Relaxed structures: NaNO3

The amount of Si in NaNO3 was varied, by putting it in place of one N atom in cells of 40 and 20 atoms. In each cell the atoms and the lattice relaxed.

NaNO3 (R-3c), relaxed in LDA (SIESTA):
{"group": "R-3c", "cell": {"a": 5.038, "c": 15.212}, "sites": [["N", "6a", 0, 0, 0.25], ["Na", "6b", 0, 0, 0], ["O", "18e", 0, 0.2508, 0.25]]}

Si substituting for N in NaNO3 (R-3c), 12.5% Si, spin-polarized, relaxed in PBEsol (VASP):
{"group": "R32", "cell": {"a": 10.31, "c": 16.574}, "sites": [["N", "3b", 0, 0, 0.5], ["N", "9d", 0, 0.5144, 0], ["N", "9e", 0, 0.507, 0.5], ["Na", "6c", 0, 0, 0.2476], ["Na", "18f", 0.0071, 0.4931, 0.2499], ["O", "9d", 0, 0.1526, 0], ["O", "9d", 0, 0.6367, 0], ["O", "9e", 0, 0.3849, 0.5], ["O", "9e", 0, 0.8777, 0.5], ["O", "18f", 0.0371, 0.8261, 0.8319], ["O", "18f", 0.0591, 0.2109, 0.3348], ["Si", "3a", 0, 0, 0]]}

Si substituting for N in NaNO3 (R-3c), 12.5% Si, spin-polarized, relaxed in LDA (SIESTA):
{"group": "R32", "cell": {"a": 10.123, "c": 15.419}, "sites": [["N", "3a", 0, 0, 0], ["N", "9d", 0, 0.5096, 0], ["N", "9e", 0, 0.5159, 0.5], ["Na", "6c", 0, 0, 0.2531], ["Na", "18f", 0.0092, 0.4937, 0.7495], ["O", "9d", 0, 0.3852, 0], ["O", "9d", 0, 0.8752, 0], ["O", "9e", 0, 0.1547, 0.5], ["O", "9e", 0, 0.6408, 0.5], ["O", "18f", 0.0319, 0.8233, 0.3319], ["O", "18f", 0.0582, 0.2084, 0.8351], ["Si", "3b", 0, 0, 0.5]]}

Si substituting for N in NaNO3 (R-3c), 25% Si, spin-polarized, relaxed in PBEsol (VASP):
{"group": "R32", "cell": {"a": 5.216, "c": 33.009}, "sites": [["N", "3a", 0, 0, 0], ["N", "6c", 0, 0, 0.2517], ["Na", "6c", 0, 0, 0.1236], ["Na", "6c", 0, 0, 0.3735], ["O", "9d", 0, 0.2419, 0], ["O", "9e", 0, 0.3017, 0.5], ["O", "18f", 0.0082, 0.7625, 0.2518], ["Si", "3b", 0, 0, 0.5]]}

Si substituting for N in NaNO3 (R-3c), 25% Si, spin-polarized, relaxed in LDA (SIESTA):
{"group": "R32", "cell": {"a": 5.118, "c": 30.58}, "sites": [["N", "3a", 0, 0, 0], ["N", "6c", 0, 0, 0.2516], ["Na", "6c", 0, 0, 0.1221], ["Na", "6c", 0, 0, 0.3732], ["O", "9d", 0, 0.247, 0], ["O", "9e", 0, 0.3064, 0.5], ["O", "18f", 0.0114, 0.759, 0.2517], ["Si", "3b", 0, 0, 0.5]]}
